Relaxed structures: CsInF3

In CsInF3, one F atom in 18 was replaced by O, Cl or Br. All runs used one cell of 30 atoms, in which the atoms and the lattice relaxed.

CsInF3 (R-3), relaxed in PBEsol:
{"group": "R-3", "cell": {"a": 6.645, "c": 16.002}, "sites": [["Cs", "6c", 0, 0, 0.2492], ["F", "18f", 0.0392, 0.5576, 0.7421], ["In", "3a", 0, 0, 0], ["In", "3b", 0, 0, 0.5]]}

O substituting for F in CsInF3 (R-3), 1 in 18, spin-polarized, relaxed in PBEsol:
30
Lattice="3.2329 -5.6027 -0.002 3.1971 5.582 0.0403 0.0927 0.059 16.2357" pbc="T T T"
In 6.402 -0.035 0.038
F 3.423 -3.795 0.981
F 1.674 -0.722 0.966
F 5.201 -0.749 1.612
Cs 3.281 1.897 1.57
In 3.274 -1.84 2.789
Cs 0.065 0.041 4.186
F 3.314 0.184 4.319
F 1.808 2.782 4.322
F 4.659 2.698 4.567
In 3.142 1.819 5.691
Cs 3.283 -1.835 6.726
O 1.705 0.985 6.863
F 4.822 0.965 6.873
F 3.241 3.699 6.875
In 0.203 0.119 7.964
F 3.277 -3.601 9.443
F 1.751 -0.962 9.446
F 4.808 -0.954 9.432
Cs 3.281 1.896 9.47
In 3.301 -1.827 10.643
F 1.839 -2.676 11.852
F 4.771 -2.687 11.858
F 3.287 -0.128 11.863
Cs 6.462 -0.001 12.042
In 3.222 1.864 13.571
F 1.239 0.743 14.628
Cs 3.214 -1.874 14.82
F 4.791 0.744 15.3
F 3.052 3.797 15.284

O substituting for F in CsInF3 (R-3), 1 in 18, spin-polarized, relaxed in r2SCAN:
30
Lattice="3.2461 -5.6243 -0.0029 3.2243 5.6117 0.0389 0.0872 0.0585 16.2988" pbc="T T T"
In 6.441 -0.028 0.035
F 3.427 -3.835 0.994
F 1.652 -0.73 0.976
F 5.214 -0.755 1.581
Cs 3.32 1.918 1.576
In 3.319 -1.83 2.815
Cs 0.088 0.055 4.173
F 3.359 0.214 4.345
F 1.857 2.807 4.344
F 4.69 2.715 4.604
In 3.177 1.84 5.721
Cs 3.315 -1.831 6.759
O 1.72 0.997 6.867
F 4.85 0.988 6.895
F 3.274 3.715 6.894
In 0.221 0.131 7.976
F 3.297 -3.599 9.472
F 1.776 -0.966 9.471
F 4.804 -0.973 9.504
Cs 3.3 1.908 9.52
In 3.299 -1.842 10.68
F 1.825 -2.694 11.855
F 4.738 -2.711 11.917
F 3.263 -0.162 11.916
Cs 6.475 -0.007 12.095
In 3.219 1.865 13.627
F 1.258 0.755 14.719
Cs 3.216 -1.884 14.867
F 4.844 0.757 15.348
F 3.082 3.843 15.328

Cl substituting for F in CsInF3 (R-3), 1 in 18, relaxed in PBEsol:
30
Lattice="3.2869 -5.7541 0.0206 3.4143 5.8279 -0.1104 -0.2159 -0.1823 16.2893" pbc="T T T"
F 5.351 -0.981 1.035
F 3.033 -4.049 1.201
F 1.599 -0.626 1.172
Cs 3.381 1.998 1.246
In 3.369 -1.847 2.667
F 3.565 0.458 3.828
Cs -0.034 -0.03 3.901
F 1.982 2.916 4.126
F 1.503 -2.743 4.156
In 3.533 2.031 5.214
F 5.129 1.136 6.223
F 3.521 3.629 6.579
Cl 1.899 0.839 6.684
Cs 3.209 -2.196 6.905
In 6.335 -0.225 8.167
F 4.315 -1.072 9.628
F 3.252 -3.821 9.766
F 1.368 -1.484 9.784
Cs 3.11 1.788 9.76
In 3.026 -2.092 10.924
F 4.67 -2.666 12.093
F 2.831 -0.358 12.085
F 1.721 -3.127 12.205
Cs 6.462 -0.107 12.205
In 3.143 1.811 13.595
Cs 3.124 -2.035 14.928
F 4.919 0.551 14.936
F 3.479 3.992 14.91
F 1.161 0.916 15.071
In -0.201 -0.156 16.256

Cl substituting for F in CsInF3 (R-3), 1 in 18, relaxed in r2SCAN:
30
Lattice="3.2559 -5.8162 0.0385 3.3526 5.8741 -0.1514 -0.2634 -0.262 16.6251" pbc="T T T"
F 5.151 -0.721 1.04
F 3.275 -4.017 1.143
Cs 3.354 2.129 1.123
F 1.51 -0.793 1.174
In 3.277 -1.722 2.849
F 3.262 0.658 3.703
Cs 3.256 -5.66 3.863
F 4.597 3.26 4.085
F 1.715 3.007 4.625
In 3.411 2.038 5.292
F 5.097 1.105 5.998
Cl 1.988 0.498 6.711
F 3.486 3.321 6.986
Cs 3.264 -2.534 7.221
In 3.087 5.335 8.246
F 1.571 -1.439 9.753
Cs 3.129 1.653 9.834
F 4.591 -1.546 10.007
F 3.039 -4.005 10.16
In 2.975 -2.191 11.162
F 2.919 -0.352 12.129
F 1.379 -2.87 12.321
Cs 6.297 -0.169 12.438
F 4.318 -2.908 12.599
In 3.01 1.788 13.79
F 4.914 0.684 15.23
F 3.128 3.942 15.25
Cs 3.019 -2.114 15.315
F 1.26 0.626 15.369
In 3.023 -6.013 16.619

Br substituting for F in CsInF3 (R-3), 1 in 18, relaxed in PBEsol:
30
Lattice="3.2864 -5.7778 0.0301 3.439 5.8662 -0.1528 -0.2948 -0.2545 16.3942" pbc="T T T"
F 5.38 -0.969 0.971
F 1.607 -0.624 1.138
F 3.031 -4.067 1.203
Cs 3.394 2.034 1.198
In 3.383 -1.837 2.686
F 3.62 0.52 3.732
Cs -0.049 -0.038 3.836
F 2.059 2.966 4.061
F 1.539 -2.712 4.172
In 3.594 2.066 5.152
F 5.188 1.134 6.132
F 3.565 3.625 6.575
Br 1.915 0.772 6.714
Cs 3.128 -2.33 7.133
In 6.282 -0.325 8.166
F 1.318 -1.56 9.822
F 4.287 -1.147 9.785
F 3.19 -3.895 9.876
Cs 3.047 1.732 9.928
In 2.942 -2.163 11.03
F 4.558 -2.742 12.239
F 2.712 -0.424 12.173
F 1.602 -3.19 12.276
Cs 6.38 -0.156 12.257
In 3.059 1.775 13.7
F 3.427 3.983 14.934
Cs 3.044 -2.089 15.036
F 4.864 0.512 14.993
F 1.084 0.874 15.164
In 3.009 -5.992 16.372
